Relaxed structures from a DFT study of C on Sn's site in SnO2 (P42/mnm)

They can include metastable forms and reference structures, such as a clean host or a free molecule. Learned potentials proposed many of the starting structures, and made any amorphous part.

A periodic cell (CO48Sn23, charge +2), relaxed in DD-RSH-CAM:
72
Lattice="9.5187 0 0 0 9.5187 0 0 0 9.6027" pbc="T T T"
O 1.24 1.246 0.254
C 0.512 0.515 0.977
O 8.925 0.925 1.501
Sn 7.141 7.14 1.531
O 0.929 8.929 1.501
O 3.819 0.936 1.589
Sn 7.089 2.45 1.556
O 0.938 3.821 1.589
O 5.613 3.809 1.589
O 3.81 5.608 1.587
O 8.586 5.636 1.589
Sn 2.452 7.087 1.555
O 5.638 8.586 1.59
Sn 2.441 2.441 1.684
O 6.291 1.412 3.135
O 1.412 6.293 3.135
O 1.443 1.444 3.231
O 8.074 3.25 3.154
O 3.32 3.317 3.249
Sn 4.785 4.785 3.195
Sn 9.508 4.759 3.18
O 6.235 6.235 3.162
O 3.25 8.072 3.154
O 8.074 8.071 3.176
Sn 4.758 9.506 3.18
Sn 9.484 9.482 3.33
O 3.831 0.907 4.782
O 8.582 0.928 4.827
Sn 2.363 2.363 4.799
Sn 7.119 2.38 4.776
O 0.909 3.831 4.783
O 5.698 3.851 4.771
O 3.85 5.696 4.772
O 8.593 5.675 4.779
Sn 2.379 7.119 4.777
Sn 7.136 7.135 4.787
O 0.928 8.584 4.829
O 5.677 8.593 4.779
O 3.311 3.308 6.339
O 1.437 1.438 6.445
O 6.185 1.466 6.379
O 8.043 3.284 6.386
Sn 9.505 4.745 6.383
Sn 4.778 4.776 6.355
O 1.467 6.185 6.381
O 6.225 6.225 6.398
O 3.287 8.039 6.387
O 8.066 8.064 6.414
Sn 4.745 9.502 6.383
Sn 9.495 9.496 6.389
O 8.584 1.01 7.927
Sn 2.444 2.442 7.916
O 1.017 8.587 7.925
O 3.775 0.915 8.011
Sn 7.05 2.437 7.975
O 0.918 3.775 8.012
O 5.599 3.811 7.975
O 3.813 5.595 7.975
O 8.608 5.637 7.977
Sn 2.44 7.047 7.975
Sn 7.124 7.123 8.027
O 5.639 8.608 7.978
O 6.233 1.454 9.594
O 3.228 3.227 9.594
O 8.035 3.298 9.577
Sn 4.736 4.734 9.586
Sn 9.508 4.763 9.592
O 6.148 6.147 9.583
O 1.454 6.234 9.593
O 3.302 8.031 9.577
O 7.985 7.984 9.567
Sn 4.763 9.507 9.592

A periodic cell (CO48Sn23, charge +1, net moment 1 μB), relaxed in DD-RSH-CAM:
72
Lattice="9.5187 0 0 0 9.5187 0 0 0 9.6027" pbc="T T T"
O 8.812 1.163 1.123
O 3.796 0.922 1.596
Sn 7.071 2.472 1.568
O 0.884 3.817 1.589
O 5.602 3.849 1.585
O 3.812 5.667 1.615
O 8.603 5.718 1.605
Sn 7.091 7.102 1.632
Sn 2.351 7.165 1.609
O 5.694 8.619 1.577
Sn 2.365 2.399 1.651
O 0.95 8.531 1.703
O 6.293 1.418 3.149
O 1.431 1.457 3.195
O 3.282 3.297 3.22
O 8.069 3.269 3.169
Sn 4.755 4.745 3.211
Sn 0.005 4.767 3.204
O 1.506 6.148 3.224
O 6.213 6.207 3.22
O 3.361 8.021 3.218
O 8.022 8.102 3.181
Sn 0.122 9.38 3.207
Sn 4.761 9.507 3.198
O 8.674 0.85 4.8
O 3.861 0.939 4.8
Sn 7.191 2.326 4.8
Sn 2.357 2.364 4.8
O 0.878 3.799 4.8
O 5.694 3.781 4.8
O 3.873 5.639 4.8
O 8.589 5.687 4.8
Sn 2.439 7.081 4.8
Sn 7.145 7.164 4.8
O 0.986 8.516 4.802
O 5.705 8.626 4.8
O 6.293 1.417 6.45
O 1.432 1.458 6.404
O 3.282 3.297 6.379
O 8.069 3.269 6.431
Sn 4.755 4.745 6.389
Sn 0.006 4.767 6.395
O 1.507 6.147 6.376
O 6.213 6.207 6.38
O 3.362 8.02 6.382
O 8.022 8.103 6.42
Sn 0.121 9.382 6.397
Sn 4.762 9.507 6.402
Sn 2.366 2.4 7.948
O 0.95 8.531 7.899
O 3.797 0.922 8.003
Sn 7.07 2.472 8.031
O 0.885 3.818 8.011
O 5.601 3.848 8.014
O 3.812 5.667 7.984
O 8.603 5.717 7.994
Sn 7.091 7.102 7.968
Sn 2.351 7.165 7.991
O 5.695 8.619 8.023
O 8.813 1.161 8.469
C 9.415 1.241 9.598
O 1.172 1.486 9.599
O 6.184 1.497 9.601
O 3.206 3.23 9.601
O 7.953 3.46 9.601
Sn 0.005 4.815 9.601
Sn 4.671 4.8 9.601
O 1.493 6.187 9.601
O 6.192 6.21 9.601
O 3.325 8.03 9.601
O 7.979 8.114 9.601
Sn 4.722 9.514 9.601

A periodic cell (CO48Sn23), relaxed in DD-RSH-CAM:
72
Lattice="9.5187 0 0 0 9.5187 0 0 0 9.6027" pbc="T T T"
O 6.171 1.5 0
O 3.209 3.225 0
O 7.949 3.449 0
Sn 4.664 4.788 0
Sn 9.507 4.832 0
O 6.132 6.149 0
O 1.49 6.185 0.001
O 3.326 8.02 0.001
O 7.946 7.981 0.001
Sn 4.734 9.498 0
O 8.81 1.165 1.122
O 3.783 0.926 1.594
Sn 7.067 2.464 1.569
O 0.894 3.811 1.586
O 5.589 3.823 1.599
O 3.785 5.646 1.625
O 8.597 5.663 1.633
Sn 7.132 7.146 1.561
Sn 2.354 7.158 1.611
O 5.647 8.62 1.604
Sn 2.368 2.4 1.659
O 1.009 8.563 1.73
O 6.285 1.415 3.156
O 1.427 1.467 3.207
O 8.072 3.245 3.174
O 3.293 3.301 3.228
Sn 0.003 4.755 3.203
Sn 4.776 4.764 3.207
O 1.499 6.144 3.229
O 6.23 6.23 3.193
O 3.367 8 3.232
O 8.039 8.107 3.186
Sn 0.124 9.378 3.209
Sn 4.75 9.499 3.199
O 8.678 0.85 4.802
O 3.853 0.933 4.801
Sn 7.188 2.313 4.802
Sn 2.365 2.375 4.802
O 0.879 3.799 4.802
O 5.713 3.798 4.802
O 3.884 5.64 4.802
O 8.583 5.672 4.802
Sn 2.432 7.073 4.802
Sn 7.146 7.163 4.802
O 0.993 8.521 4.803
O 5.706 8.631 4.802
O 6.285 1.415 6.447
O 1.428 1.467 6.397
O 8.073 3.245 6.429
O 3.293 3.301 6.375
Sn 0.003 4.755 6.4
Sn 4.776 4.764 6.396
O 1.5 6.144 6.375
O 6.23 6.23 6.411
O 3.367 8 6.372
O 8.039 8.107 6.418
Sn 0.123 9.379 6.398
Sn 4.75 9.499 6.405
Sn 2.369 2.401 7.944
O 1.009 8.562 7.875
O 3.784 0.926 8.008
Sn 7.067 2.464 8.034
O 0.895 3.811 8.018
O 5.589 3.822 8.005
O 3.785 5.646 7.978
O 8.597 5.663 7.97
Sn 7.132 7.146 8.043
Sn 2.354 7.158 7.993
O 5.647 8.62 8
O 8.811 1.163 8.476
C 9.41 1.239 9.601
O 1.165 1.484 9.601

A periodic cell (CO48Sn23, charge +1, net moment 1 μB), relaxed in DD-RSH-CAM:
72
Lattice="9.5187 0 0 0 9.5187 0 0 0 9.6027" pbc="T T T"
O 3.222 3.227 0.006
Sn 4.704 4.753 0.016
Sn 9.498 4.822 0.001
O 6.14 6.146 0.006
Sn 4.735 9.502 0.003
O 8.814 1.15 1.106
O 3.778 0.917 1.594
Sn 7.07 2.455 1.57
O 0.899 3.812 1.581
O 5.594 3.819 1.614
O 3.785 5.646 1.612
O 8.605 5.668 1.631
Sn 2.36 7.15 1.615
Sn 7.142 7.151 1.557
O 5.646 8.612 1.599
Sn 2.377 2.406 1.662
O 1.012 8.554 1.692
O 6.274 1.416 3.153
O 1.429 1.464 3.203
O 3.294 3.308 3.233
O 8.068 3.253 3.167
Sn 0.004 4.75 3.203
Sn 4.76 4.79 3.208
O 1.493 6.154 3.238
O 6.231 6.235 3.193
O 3.352 8.006 3.243
O 8.045 8.115 3.181
Sn 0.132 9.379 3.167
Sn 4.752 9.494 3.199
O 8.654 0.884 4.744
O 3.845 0.925 4.806
Sn 7.167 2.333 4.785
Sn 2.368 2.374 4.798
O 0.884 3.8 4.812
O 5.71 3.807 4.791
O 3.88 5.657 4.825
O 8.591 5.681 4.806
Sn 2.412 7.086 4.811
Sn 7.149 7.164 4.795
O 0.968 8.546 4.815
O 5.697 8.619 4.814
Sn 0.03 9.48 6.32
O 1.422 1.433 6.42
O 6.293 1.406 6.438
O 8.078 3.231 6.422
O 3.292 3.29 6.372
Sn 4.802 4.741 6.383
Sn 9.511 4.75 6.402
O 1.483 6.176 6.411
O 6.243 6.235 6.405
O 3.302 8.036 6.417
O 8.07 8.129 6.444
Sn 4.749 9.509 6.409
O 1.021 8.611 7.894
O 3.769 0.921 8.012
Sn 2.379 2.42 7.953
Sn 7.073 2.448 8.027
O 0.899 3.814 8.016
O 5.605 3.808 7.998
O 3.83 5.598 7.979
O 8.597 5.668 7.97
Sn 2.449 7.048 8.009
Sn 7.11 7.134 8.049
O 5.634 8.611 7.998
O 8.814 1.129 8.454
C 9.416 1.222 9.586
O 1.171 1.468 9.584
O 6.174 1.496 9.6
O 7.952 3.433 9.597
O 1.479 6.197 9.583
O 3.318 8.014 9.584
O 7.973 7.971 9.585

A periodic cell (CO48Sn23, charge +2, atomic moments summing to 1.6 μB), relaxed in HSE06:
72
Lattice="9.5187 0 0 0 9.5187 0 0 0 9.6027" pbc="T T T"
O 1.244 1.255 0.211
C 0.511 0.516 0.938
O 8.915 0.931 1.475
Sn 7.165 7.166 1.517
O 0.933 8.921 1.472
O 3.81 0.931 1.585
Sn 7.105 2.431 1.555
O 0.935 3.816 1.586
O 5.619 3.8 1.588
O 3.797 5.612 1.587
O 8.579 5.642 1.586
Sn 2.434 7.102 1.554
O 5.646 8.582 1.587
Sn 2.449 2.45 1.683
O 6.299 1.394 3.136
O 1.392 6.302 3.135
O 1.44 1.443 3.22
O 8.087 3.239 3.155
Sn 4.793 4.792 3.191
Sn 9.505 4.758 3.179
O 6.24 6.241 3.15
O 3.24 8.084 3.155
O 8.083 8.078 3.169
Sn 4.757 9.505 3.179
O 3.327 3.323 3.254
Sn 9.492 9.488 3.326
O 3.826 0.911 4.782
O 8.582 0.927 4.833
Sn 2.362 2.362 4.804
Sn 7.121 2.373 4.778
O 0.915 3.83 4.782
O 5.708 3.852 4.773
O 3.849 5.703 4.772
O 8.583 5.667 4.78
Sn 2.373 7.12 4.779
Sn 7.131 7.131 4.781
O 0.931 8.585 4.835
O 5.672 8.586 4.779
O 1.425 1.434 6.449
O 6.179 1.46 6.38
O 3.31 3.306 6.351
O 8.06 3.261 6.394
Sn 9.503 4.739 6.385
Sn 4.776 4.773 6.362
O 1.459 6.18 6.381
O 6.22 6.223 6.399
O 3.272 8.052 6.392
O 8.065 8.059 6.402
Sn 4.74 9.501 6.384
Sn 9.489 9.491 6.412
Sn 2.429 2.427 7.933
O 3.767 0.908 8.014
O 8.581 0.973 7.989
Sn 7.055 2.417 7.98
O 0.914 3.772 8.016
O 5.607 3.807 7.981
O 3.807 5.601 7.982
O 8.598 5.638 7.975
Sn 2.422 7.052 7.979
Sn 7.136 7.136 8.021
O 1.017 8.609 7.97
O 5.645 8.603 7.975
O 8.031 8.03 9.545
O 6.234 1.437 9.597
O 3.238 3.234 9.594
O 8.041 3.292 9.575
Sn 4.746 4.742 9.589
Sn 9.502 4.762 9.59
O 1.431 6.244 9.595
O 6.165 6.166 9.584
O 3.304 8.031 9.577
Sn 4.761 9.501 9.59

A periodic cell (CO48Sn23, charge +1, atomic moments summing to 0.8 μB), relaxed in HSE06:
72
Lattice="9.5187 0 0 0 9.5187 0 0 0 9.6027" pbc="T T T"
O 7.986 8.16 -0.001
O 8.81 1.14 1.133
O 3.796 0.924 1.593
Sn 2.372 2.402 1.65
Sn 7.074 2.458 1.572
O 0.88 3.8 1.586
O 5.602 3.845 1.581
O 3.805 5.682 1.621
O 8.605 5.717 1.606
Sn 7.104 7.109 1.623
Sn 2.333 7.176 1.599
O 0.904 8.533 1.648
O 5.7 8.615 1.578
O 6.297 1.404 3.151
O 1.434 1.454 3.194
O 3.288 3.302 3.221
O 8.075 3.267 3.167
Sn 4.758 4.75 3.209
Sn 0.006 4.76 3.203
O 1.499 6.151 3.219
O 6.223 6.204 3.218
O 3.345 8.037 3.212
O 8.016 8.119 3.174
Sn 0.119 9.391 3.187
Sn 4.764 9.508 3.195
O 3.866 0.947 4.8
O 8.68 0.858 4.8
Sn 7.198 2.317 4.799
Sn 2.361 2.368 4.8
O 0.879 3.795 4.8
O 5.707 3.781 4.8
O 3.881 5.656 4.799
O 8.586 5.69 4.8
Sn 2.432 7.084 4.8
Sn 7.148 7.17 4.8
O 0.98 8.517 4.801
O 5.695 8.613 4.8
O 6.298 1.404 6.447
O 1.435 1.454 6.406
O 3.289 3.303 6.377
O 8.075 3.266 6.432
Sn 0.007 4.76 6.397
Sn 4.758 4.751 6.39
O 1.5 6.15 6.381
O 6.223 6.205 6.382
O 3.347 8.036 6.389
O 8.015 8.12 6.426
Sn 0.118 9.393 6.417
Sn 4.765 9.508 6.404
Sn 2.374 2.403 7.949
O 3.797 0.925 8.006
Sn 7.073 2.458 8.028
O 0.881 3.801 8.014
O 5.601 3.844 8.018
O 3.805 5.681 7.979
O 8.605 5.717 7.992
Sn 7.105 7.109 7.977
Sn 2.333 7.176 8.001
O 0.904 8.532 7.952
O 5.702 8.615 8.023
O 8.811 1.137 8.459
C 9.422 1.213 9.598
O 1.186 1.458 9.599
O 6.184 1.486 9.601
O 3.217 3.238 9.601
O 7.954 3.453 9.601
Sn 0.006 4.804 9.601
Sn 4.669 4.814 9.602
O 1.495 6.167 9.601
O 6.202 6.213 9.601
O 3.331 8.032 9.601
Sn 4.728 9.508 9.601

A periodic cell (CO48Sn23), relaxed in HSE06:
72
Lattice="9.5187 0 0 0 9.5187 0 0 0 9.6027" pbc="T T T"
O 6.174 1.486 0
O 3.215 3.234 0.001
O 7.951 3.438 0
Sn 4.665 4.801 0
Sn 9.504 4.824 0
O 1.494 6.168 0
O 6.149 6.161 0
O 3.336 8.013 0
O 7.982 8.017 0.001
Sn 4.735 9.494 0
O 8.804 1.128 1.135
O 3.78 0.924 1.594
Sn 7.071 2.449 1.573
O 0.883 3.794 1.582
O 5.588 3.816 1.593
O 3.779 5.654 1.628
O 8.593 5.668 1.63
Sn 2.341 7.168 1.604
Sn 7.147 7.166 1.556
O 5.652 8.618 1.604
Sn 2.37 2.4 1.654
O 0.987 8.581 1.68
O 6.287 1.403 3.157
O 1.424 1.472 3.206
O 8.079 3.241 3.172
O 3.299 3.307 3.224
Sn 4.782 4.771 3.205
Sn 9.517 4.751 3.202
O 1.489 6.148 3.223
O 6.237 6.231 3.188
O 3.355 8.011 3.227
O 8.037 8.126 3.186
Sn 0.123 9.39 3.192
Sn 4.75 9.499 3.198
O 3.854 0.942 4.802
O 8.681 0.861 4.802
Sn 7.193 2.308 4.801
Sn 2.369 2.382 4.801
O 0.881 3.8 4.802
O 5.723 3.794 4.802
O 3.885 5.65 4.802
O 8.578 5.674 4.802
Sn 2.425 7.075 4.802
Sn 7.145 7.166 4.802
O 0.992 8.526 4.803
O 5.7 8.624 4.802
O 6.287 1.403 6.446
O 1.425 1.472 6.398
O 8.079 3.241 6.432
O 3.299 3.307 6.379
Sn 4.782 4.771 6.398
Sn 9.517 4.751 6.402
O 1.49 6.147 6.381
O 6.237 6.231 6.415
O 3.354 8.011 6.377
O 8.036 8.126 6.418
Sn 0.122 9.392 6.414
Sn 4.75 9.499 6.405
Sn 2.371 2.4 7.949
O 0.985 8.579 7.925
O 3.781 0.924 8.009
Sn 7.07 2.449 8.03
O 0.883 3.794 8.022
O 5.587 3.815 8.01
O 3.779 5.654 7.976
O 8.594 5.668 7.973
Sn 2.34 7.168 7.999
Sn 7.147 7.166 8.047
O 5.651 8.617 8
O 8.804 1.125 8.462
C 9.413 1.195 9.601
O 1.179 1.443 9.602

A periodic cell (CO48Sn23, charge +1, atomic moments summing to 0.8 μB), relaxed in HSE06:
72
Lattice="9.5187 0 0 0 9.5187 0 0 0 9.6027" pbc="T T T"
O 3.23 3.236 0.007
Sn 4.71 4.762 0.017
Sn 9.492 4.816 0
O 6.159 6.158 0.007
Sn 4.734 9.496 0.001
O 8.808 1.122 1.121
Sn 7.167 7.175 1.546
O 3.776 0.914 1.594
Sn 7.071 2.441 1.572
O 0.89 3.797 1.577
O 5.594 3.811 1.612
O 3.778 5.656 1.61
O 8.602 5.674 1.629
Sn 2.344 7.162 1.612
O 0.989 8.572 1.647
O 5.652 8.607 1.596
Sn 2.381 2.405 1.658
O 6.277 1.4 3.153
O 1.425 1.471 3.204
O 8.076 3.248 3.165
O 3.299 3.317 3.23
Sn 0 4.747 3.201
Sn 4.768 4.797 3.205
O 1.486 6.153 3.233
O 6.239 6.239 3.181
O 3.342 8.014 3.239
O 8.039 8.136 3.182
Sn 0.131 9.39 3.154
Sn 4.752 9.492 3.198
O 8.656 0.892 4.743
O 3.848 0.934 4.805
Sn 7.168 2.329 4.785
Sn 2.371 2.377 4.8
O 0.883 3.796 4.812
O 5.718 3.805 4.79
O 3.879 5.671 4.822
O 8.586 5.681 4.804
Sn 2.402 7.091 4.815
Sn 7.148 7.165 4.793
O 0.963 8.55 4.815
O 5.69 8.612 4.815
Sn 0.026 9.488 6.34
O 1.425 1.434 6.424
O 6.296 1.392 6.437
O 8.084 3.223 6.425
O 3.298 3.299 6.375
Sn 4.807 4.749 6.383
Sn 9.506 4.747 6.403
O 1.474 6.171 6.413
O 6.247 6.235 6.411
O 3.282 8.054 6.423
O 8.063 8.139 6.439
Sn 4.744 9.508 6.41
O 1.004 8.613 7.941
O 3.768 0.921 8.014
Sn 2.383 2.418 7.958
Sn 7.074 2.435 8.027
O 0.89 3.798 8.021
O 5.603 3.801 8.002
O 3.83 5.605 7.98
O 8.593 5.67 7.97
Sn 2.434 7.051 8.013
O 5.638 8.604 7.997
Sn 7.128 7.151 8.051
O 8.811 1.101 8.447
C 9.419 1.19 9.59
O 1.185 1.434 9.588
O 6.175 1.479 9.6
O 7.953 3.425 9.598
O 1.475 6.186 9.587
O 3.318 8.014 9.586
O 8.019 8.013 9.574

A periodic cell (CO48Sn23, charge +2, atomic moments summing to 1.6 μB), relaxed in DD-RSH-CAM:
72
Lattice="9.5187 0 0 0 9.5187 0 0 0 9.6027" pbc="T T T"
O 6.294 1.402 -0.001
O 1.245 1.245 0.186
C 0.521 0.519 0.915
O 8.937 0.945 1.442
O 0.95 8.935 1.442
Sn 7.135 7.134 1.544
O 3.819 0.953 1.586
Sn 7.116 2.44 1.568
O 0.955 3.82 1.584
O 5.596 3.777 1.591
O 3.776 5.592 1.59
O 8.551 5.592 1.601
Sn 2.441 7.113 1.567
O 5.595 8.552 1.603
Sn 2.441 2.439 1.659
O 6.324 1.391 3.149
O 1.39 6.324 3.149
Sn 4.76 -0.001 3.187
O 1.444 1.446 3.206
O 8.122 3.209 3.17
O 3.332 3.329 3.224
Sn 0.001 4.758 3.185
Sn 4.781 4.782 3.195
O 6.222 6.242 3.177
O 3.211 8.119 3.17
O 8.095 8.09 3.175
Sn 9.505 9.504 3.3
O 3.849 0.947 4.785
O 8.592 0.933 4.811
Sn 2.38 2.38 4.783
Sn 7.136 2.372 4.789
O 0.951 3.853 4.785
O 5.727 3.859 4.78
O 3.848 5.722 4.78
O 8.568 5.657 4.787
Sn 2.372 7.135 4.789
Sn 7.143 7.141 4.791
O 0.938 8.595 4.812
O 5.675 8.58 4.788
O 3.322 3.319 6.342
O 1.433 1.434 6.415
O 6.192 1.446 6.392
O 8.105 3.219 6.398
Sn 9.508 4.74 6.388
Sn 4.772 4.774 6.368
O 1.437 6.198 6.391
O 6.213 6.223 6.399
O 3.231 8.1 6.396
O 8.084 8.074 6.408
Sn 4.744 9.509 6.388
Sn 9.506 9.505 6.385
Sn 2.429 2.428 7.906
O 3.786 0.938 8.01
O 8.588 0.993 7.963
Sn 7.061 2.426 7.988
O 0.942 3.788 8.008
O 5.581 3.781 7.983
O 3.779 5.578 7.983
O 8.561 5.592 7.978
Sn 2.426 7.063 7.987
Sn 7.124 7.124 8.025
O 0.988 8.587 7.97
O 5.596 8.565 7.98
O 3.219 3.216 9.581
O 8.028 3.318 9.584
Sn 4.735 4.734 9.591
Sn 9.511 4.768 9.594
O 6.144 6.144 9.591
O 1.401 6.294 9.601
O 3.33 8.012 9.584
O 7.976 7.967 9.578
Sn 4.769 9.509 9.597

A periodic cell (CO48Sn23, charge +1, atomic moments summing to 0.8 μB), relaxed in DD-RSH-CAM:
72
Lattice="9.5187 0 0 0 9.5187 0 0 0 9.6027" pbc="T T T"
O 6.169 1.523 0
O 7.938 3.456 -0.001
Sn 4.671 4.766 0
O 8.792 1.17 1.123
O 3.796 0.952 1.598
Sn 7.088 2.457 1.583
O 0.826 3.777 1.587
O 5.566 3.793 1.598
O 3.807 5.669 1.604
O 8.59 5.729 1.604
Sn 7.081 7.111 1.626
Sn 2.375 7.163 1.595
O 5.736 8.671 1.58
Sn 2.343 2.388 1.652
O 0.967 8.533 1.659
Sn 4.771 0.013 3.196
O 1.422 1.428 3.198
O 6.332 1.4 3.169
O 8.095 3.265 3.179
O 3.208 3.353 3.219
Sn 4.747 4.739 3.209
Sn 0.01 4.777 3.204
O 1.543 6.143 3.215
O 6.196 6.195 3.207
O 3.372 8.052 3.208
O 8.01 8.113 3.182
Sn 0.139 9.343 3.197
O 8.703 0.813 4.8
O 3.889 0.986 4.799
Sn 7.226 2.322 4.8
Sn 2.338 2.371 4.8
O 0.828 3.778 4.801
O 5.709 3.776 4.801
O 3.93 5.695 4.8
O 8.584 5.715 4.801
Sn 2.466 7.097 4.801
Sn 7.125 7.16 4.8
O 1.001 8.499 4.801
O 5.719 8.646 4.799
Sn 4.772 0.013 6.403
O 1.423 1.428 6.402
O 6.332 1.4 6.431
O 8.095 3.265 6.422
O 3.208 3.353 6.382
Sn 4.747 4.74 6.392
Sn 0.01 4.776 6.398
O 1.543 6.142 6.385
O 6.196 6.195 6.393
O 3.374 8.052 6.392
O 8.007 8.114 6.417
Sn 0.137 9.345 6.404
Sn 2.344 2.387 7.948
O 0.969 8.532 7.937
O 3.797 0.952 8
Sn 7.087 2.457 8.019
O 0.826 3.777 8.014
O 5.566 3.793 8.004
O 3.807 5.669 7.998
O 8.59 5.729 7.996
Sn 7.082 7.11 7.974
Sn 2.374 7.163 8.004
O 5.736 8.671 8.019
O 8.796 1.169 8.461
Sn 4.738 0.021 9.601
C 9.4 1.234 9.595
O 1.161 1.441 9.599
O 3.18 3.21 9.602
Sn 9.513 4.805 9.602
O 1.521 6.15 9.601
O 6.181 6.189 9.601
O 3.364 8.038 9.601
O 7.954 8.123 9.601

A periodic cell (CO48Sn23), relaxed in DD-RSH-CAM:
72
Lattice="9.5187 0 0 0 9.5187 0 0 0 9.6027" pbc="T T T"
O 1.167 1.422 -0.001
O 3.186 3.211 0
Sn 4.687 4.757 0.001
Sn 9.497 4.824 0.001
O 6.136 6.148 0
O 1.513 6.153 0.003
O 3.369 8.005 0.003
O 7.953 7.971 0
O 8.801 1.167 1.125
O 3.785 0.955 1.598
Sn 7.088 2.45 1.581
O 0.842 3.779 1.587
O 5.571 3.786 1.612
O 3.776 5.61 1.611
O 8.573 5.669 1.631
Sn 2.372 7.146 1.602
Sn 7.13 7.159 1.565
O 5.701 8.689 1.599
Sn 2.35 2.398 1.653
O 1 8.534 1.709
Sn 4.757 0.003 3.195
O 1.419 1.443 3.201
O 6.32 1.402 3.172
O 8.105 3.224 3.18
O 3.225 3.35 3.224
Sn 4.765 4.763 3.207
Sn 9.516 4.767 3.204
O 1.527 6.135 3.224
O 6.186 6.273 3.19
O 3.381 8.002 3.216
O 8.043 8.112 3.192
Sn 0.141 9.355 3.203
O 8.708 0.827 4.802
O 3.838 0.963 4.799
Sn 7.218 2.305 4.799
Sn 2.34 2.384 4.801
O 0.831 3.787 4.803
O 5.724 3.789 4.802
O 3.931 5.693 4.803
O 8.566 5.703 4.803
Sn 2.447 7.084 4.804
Sn 7.127 7.176 4.802
O 1.011 8.509 4.803
O 5.723 8.679 4.799
Sn 4.757 0.003 6.404
O 1.42 1.442 6.402
O 6.32 1.402 6.426
O 8.105 3.224 6.418
O 3.224 3.35 6.379
Sn 4.765 4.763 6.398
Sn 9.516 4.767 6.402
O 1.526 6.136 6.384
O 6.187 6.272 6.413
O 3.38 8.003 6.392
O 8.042 8.113 6.412
Sn 0.142 9.354 6.404
Sn 2.35 2.398 7.95
O 0.999 8.535 7.902
O 3.786 0.955 8.001
Sn 7.088 2.451 8.018
O 0.842 3.779 8.019
O 5.571 3.786 7.992
O 3.776 5.61 7.995
O 8.573 5.668 7.975
Sn 2.372 7.146 8.006
Sn 7.129 7.159 8.038
O 5.697 8.686 8
O 8.803 1.167 8.472
Sn 4.75 0.006 9.601
C 9.405 1.224 9.601
O 6.159 1.538 9.6
O 7.939 3.445 9.601

A periodic cell (CO48Sn23, charge +1, atomic moments summing to 0.8 μB), relaxed in DD-RSH-CAM:
72
Lattice="9.5187 0 0 0 9.5187 0 0 0 9.6027" pbc="T T T"
O 3.194 3.221 0.006
Sn 4.716 4.741 0.012
Sn 9.486 4.806 0.003
O 6.142 6.145 0.002
Sn 4.744 9.51 0.002
O 8.81 1.166 1.095
O 3.788 0.95 1.596
Sn 7.091 2.436 1.58
O 0.852 3.78 1.587
O 5.575 3.777 1.613
O 3.777 5.619 1.604
O 8.575 5.663 1.625
Sn 2.374 7.145 1.602
Sn 7.138 7.155 1.566
O 5.634 8.607 1.603
Sn 2.361 2.402 1.655
O 0.999 8.539 1.652
Sn 4.761 0.003 3.197
O 1.429 1.443 3.201
O 6.319 1.399 3.169
O 8.101 3.236 3.175
O 3.255 3.345 3.225
Sn 4.763 4.773 3.203
Sn 9.515 4.767 3.203
O 1.515 6.15 3.226
O 6.221 6.238 3.191
O 3.364 8.025 3.223
O 8.064 8.117 3.194
Sn 0.167 9.347 3.181
O 8.698 0.903 4.761
O 3.864 0.974 4.805
Sn 7.194 2.341 4.791
Sn 2.351 2.385 4.796
O 0.84 3.785 4.807
O 5.717 3.794 4.798
O 3.935 5.719 4.81
O 8.578 5.707 4.807
Sn 2.428 7.105 4.804
Sn 7.137 7.17 4.796
O 0.987 8.537 4.83
O 5.731 8.671 4.809
Sn 0.032 9.489 6.346
Sn 4.762 0.013 6.409
O 1.43 1.416 6.423
O 6.334 1.393 6.43
O 8.105 3.218 6.422
O 3.23 3.348 6.374
Sn 4.781 4.751 6.385
Sn 9.506 4.762 6.403
O 1.499 6.167 6.404
O 6.227 6.247 6.408
O 3.305 8.07 6.414
O 8.093 8.123 6.433
O 3.785 0.957 8.008
Sn 2.368 2.421 7.957
Sn 7.081 2.443 8.022
O 0.848 3.78 8.016
O 5.574 3.778 7.99
O 3.801 5.568 7.99
O 8.581 5.676 7.977
Sn 2.45 7.047 8.008
Sn 7.114 7.143 8.043
O 0.992 8.587 7.964
O 5.605 8.586 7.995
O 8.817 1.15 8.434
C 9.417 1.222 9.575
O 1.177 1.425 9.582
O 6.175 1.488 9.6
O 7.941 3.418 9.599
O 1.474 6.173 9.584
O 3.35 7.988 9.586
O 7.955 7.979 9.59
